Relaxed structures: HfTi3Mo4C8

One point defect at a time was put into HfTi3Mo4C8: C vacancy (site 1 of 3); C vacancy (site 3 of 3); Hf-on-Ti antisite (site 2 of 2). The perfect cell has 32 atoms. Its lattice was held, and the atoms relaxed.

HfTi3Mo4C8 (P2/m), relaxed in r2SCAN:
{"group": "P2/m", "cell": {"a": 5.334, "b": 6.168, "c": 5.389, "beta": 109.19}, "sites": [["C", "2m", 0.2556, 0, 0.7465], ["C", "2n", 0.2521, 0.5, 0.7551], ["C", "4o", 0.2538, 0.2554, 0.2515], ["Hf", "1a", 0, 0, 0], ["Mo", "1g", 0.5, 0, 0.5], ["Mo", "1h", 0.5, 0.5, 0.5], ["Mo", "2k", 0, 0.2599, 0.5], ["Ti", "1b", 0, 0.5, 0], ["Ti", "2j", 0.5, 0.2537, 0]]}

HfTi3Mo4C8 (P2/m), relaxed in PBEsol:
{"group": "P2/m", "cell": {"a": 5.297, "b": 6.125, "c": 5.352, "beta": 109.22}, "sites": [["C", "2m", 0.2556, 0, 0.7466], ["C", "2n", 0.252, 0.5, 0.7547], ["C", "4o", 0.254, 0.2556, 0.2516], ["Hf", "1a", 0, 0, 0], ["Mo", "1g", 0.5, 0, 0.5], ["Mo", "1h", 0.5, 0.5, 0.5], ["Mo", "2k", 0, 0.2576, 0.5], ["Ti", "1b", 0, 0.5, 0], ["Ti", "2j", 0.5, 0.2534, 0]]}

A neutral C vacancy (site 1 of 3) in HfTi3Mo4C8 (P2/m), 32-atom cell, relaxed in r2SCAN:
31
Lattice="3.559 0 5.0918 -5.3335 6.1681 -0.0035 -5.3335 -6.1681 -0.0035" pbc="T T T"
Ti -5.357 -3.067 0.01
Ti -2.658 -1.565 0.044
Ti -2.658 1.565 0.044
Ti -5.357 3.067 0.01
C -7.111 -3.064 1.241
C -7.111 3.064 1.241
C -4.408 -4.609 1.274
C -4.438 -1.563 1.269
C -1.796 0 1.308
C -4.438 1.563 1.269
C -4.408 4.609 1.274
Mo -3.546 -3.093 2.529
Mo -0.866 -1.625 2.531
Mo -0.866 1.625 2.531
Mo -3.546 3.093 2.529
Mo -6.139 -1.644 2.589
Mo -3.629 0 2.558
Mo 1.652 0 2.626
Mo -6.139 1.644 2.589
C -2.678 -4.616 3.777
C -2.685 -1.578 3.799
C -5.303 0 3.807
C 0.034 0 3.828
C -2.685 1.578 3.799
C -2.678 4.616 3.777
C 0.005 -3.096 3.854
C 0.005 3.096 3.854
Ti -4.481 -1.638 5.014
Hf -1.73 0 5.025
Ti -4.481 1.638 5.014
Hf -7.091 0 5.062

A neutral C vacancy (site 1 of 3) in HfTi3Mo4C8 (P2/m), 32-atom cell, relaxed in PBEsol:
31
Lattice="3.5336 0 5.0548 -5.2975 6.1254 -0.002 -5.2975 -6.1254 -0.002" pbc="T T T"
Ti -5.319 -3.048 0.009
Ti -2.64 -1.556 0.034
Ti -2.64 1.556 0.034
Ti -5.319 3.048 0.009
C -7.063 -3.042 1.235
C -7.063 3.042 1.235
C -4.378 -4.574 1.266
C -4.406 -1.556 1.263
C -1.787 0 1.301
C -4.406 1.556 1.263
C -4.378 4.574 1.266
Mo -3.524 -3.072 2.51
Mo -0.867 -1.6 2.516
Mo -3.592 0 2.542
Mo -0.867 1.6 2.516
Mo -3.524 3.072 2.51
Mo -6.106 -1.624 2.575
Mo 1.653 0 2.6
Mo -6.106 1.624 2.575
C -2.66 -4.582 3.752
C 0.004 -3.074 3.824
C -2.668 -1.566 3.772
C -5.27 0 3.781
C 0.03 0 3.8
C -2.668 1.566 3.772
C 0.004 3.074 3.824
C -2.66 4.582 3.752
Ti -4.448 -1.618 4.982
Hf -7.045 0 5.033
Hf -1.725 0 5.002
Ti -4.448 1.618 4.982

A neutral C vacancy (site 3 of 3) in HfTi3Mo4C8 (P2/m), 32-atom cell, relaxed in r2SCAN:
31
Lattice="3.559 0 5.0918 -5.3335 6.1681 -0.0035 -5.3335 -6.1681 -0.0035" pbc="T T T"
Ti -7.983 -1.546 0.047
Hf -5.356 0.02 0.003
Hf -0.022 -0.02 0.007
Ti -2.65 1.546 0.05
C -4.408 -4.583 1.273
C -7.093 -3.084 1.283
C -4.408 -1.585 1.273
C -7.152 0.021 1.274
C -1.818 -0.021 1.278
C -4.447 1.594 1.267
C -4.447 4.574 1.267
Mo -6.197 -1.506 2.526
Mo -3.558 0.007 2.532
Mo -0.864 1.506 2.53
Mo -3.558 6.161 2.532
Mo -3.687 -3.084 2.631
Mo -0.813 -1.472 2.6
Mo -6.147 1.472 2.596
Mo -3.65 3.084 2.58
C -2.678 -4.578 3.782
C -0.011 -3.084 3.841
C -2.678 -1.591 3.782
C -5.298 0.021 3.83
C 0.035 -0.021 3.834
C -2.686 1.582 3.8
C 0.017 3.084 3.845
C -2.686 4.586 3.8
Ti -1.737 -3.084 5.034
Ti 0.845 -1.48 5.026
Ti -4.488 1.48 5.023
Ti -1.659 3.084 4.969

A neutral C vacancy (site 3 of 3) in HfTi3Mo4C8 (P2/m), 32-atom cell, relaxed in PBEsol:
31
Lattice="3.5336 0 5.0548 -5.2975 6.1254 -0.002 -5.2975 -6.1254 -0.002" pbc="T T T"
Ti -7.932 -1.532 0.038
Hf -5.317 0.018 0.005
Hf -0.02 -0.018 0.007
Ti -2.634 1.532 0.04
C -4.378 -4.55 1.265
C -7.049 -3.063 1.275
C -4.378 -1.576 1.265
C -7.104 0.022 1.27
C -1.807 -0.022 1.272
C -4.415 1.582 1.261
C -4.415 4.543 1.261
Mo -6.164 -1.504 2.515
Mo -8.833 -0.001 2.512
Mo -3.536 0.001 2.514
Mo -0.867 1.504 2.517
Mo -3.653 -3.063 2.608
Mo -0.816 -1.47 2.583
Mo -6.114 1.47 2.581
Mo -3.611 3.063 2.557
C -2.66 -4.546 3.756
C -0.012 -3.063 3.814
C -2.66 -1.579 3.756
C -5.262 0.02 3.801
C 0.035 -0.02 3.803
C -2.668 1.572 3.773
C 0.013 3.063 3.818
C -2.668 4.554 3.773
Ti -1.654 3.063 4.946
Ti -1.728 -3.063 5.008
Ti 0.844 -1.477 4.991
Ti -4.454 1.477 4.989

A neutral Hf-on-Ti antisite (site 2 of 2) in HfTi3Mo4C8 (P2/m), 32-atom cell, relaxed in r2SCAN:
{"group": "C2/m", "cell": {"a": 10.667, "b": 12.336, "c": 6.212, "beta": 124.99}, "sites": [["C", "4i", 0.246, 0.5, 0.7492], ["C", "4i", 0.2484, 0.5, 0.2455], ["C", "8j", 0.0014, 0.3783, 0.7497], ["C", "8j", 0.0015, 0.1256, 0.7435], ["C", "8j", 0.2457, 0.25, 0.7471], ["Hf", "2a", 0, 0, 0], ["Hf", "4g", 0, 0.2512, 0], ["Mo", "2c", 0, 0, 0.5], ["Mo", "2d", 0, 0.5, 0.5], ["Mo", "4h", 0, 0.2499, 0.5], ["Mo", "8j", 0.2476, 0.3779, 0.4964], ["Ti", "2b", 0, 0.5, 0], ["Ti", "8j", 0.2475, 0.376, 0.9986]]}

A neutral Hf-on-Ti antisite (site 2 of 2) in HfTi3Mo4C8 (P2/m), 32-atom cell, relaxed in PBEsol:
{"group": "C2/m", "cell": {"a": 10.595, "b": 12.251, "c": 6.167, "beta": 124.98}, "sites": [["C", "4i", 0.2458, 0.5, 0.749], ["C", "4i", 0.2485, 0.5, 0.2458], ["C", "8j", 0.0014, 0.1256, 0.7429], ["C", "8j", 0.0015, 0.3785, 0.7497], ["C", "8j", 0.2457, 0.2501, 0.7472], ["Hf", "2a", 0, 0, 0], ["Hf", "4g", 0, 0.2512, 0], ["Mo", "2c", 0, 0, 0.5], ["Mo", "2d", 0, 0.5, 0.5], ["Mo", "4h", 0, 0.251, 0.5], ["Mo", "8j", 0.248, 0.3772, 0.497], ["Ti", "2b", 0, 0.5, 0], ["Ti", "8j", 0.248, 0.3759, 0.9993]]}
